Computed properties of Ca2ZrRuO6 (C2/m)

Ca2ZrRuO6 was built from Sr2ZrRuO6 (C2/m; itself made from SrRuO3 by substitution) by replacing Sr by Ca.

Structure relaxed by PBE in the program VASP. Relaxed separately: the machine-learned potential SevenNet-0.

Computing times, on virtual CPUs of a shared server
Method | k-points | One run
PBE (VASP) | 6×6×6 | 3.1 min on 6 CPUs
SevenNet-0 | n/a | under 1 s on 1 CPU
One run is the wall time to compute the 10-atom cell from scratch, at fixed geometry with those k-points, plus any analysis of its bands, orbitals and charges, which differs between methods.

A machine-learned potential finds that this structure, once disturbed, distorts and gains at least 18 meV per atom. The density of states is a broadened average over interpolated bands, and can be 20% or more from the value at the Fermi level itself. PBE often misses the gap of magnetic compounds like this one. The spins were started parallel, and another order may lie lower.

The crystal is monoclinic, C2/m (No. 12), with a = 9.621 Å, b = 5.653 Å, c = 5.623 Å, β = 124.9°. Its sites are O 8j (0.444, 0.246, 0.188), 4i (0.257, 0, 0.655); Ca 4i (0.248, 0, 0.227); Zr 2c (0, 0, 1/2); Ru 2b (0, 1/2, 0).

At 0 K, SevenNet-0 finds it unstable, with imaginary vibration in a supercell of 80 atoms (down to 119i cm⁻¹).

Formation energy (eV/atom): PBE gives −2.551, SevenNet-0 gives −2.519
Spin moment per atom (μB): PBE gives 0.20
Volume per atom (Å³): PBE gives 12.54, SevenNet-0 gives 12.70
Bulk modulus (GPa): SevenNet-0 gives 155
Density of states at E_F (states/eV per atom): PBE gives 0.31

It has no band gap in PBE, and the states at the Fermi level are mainly Ru d and O p.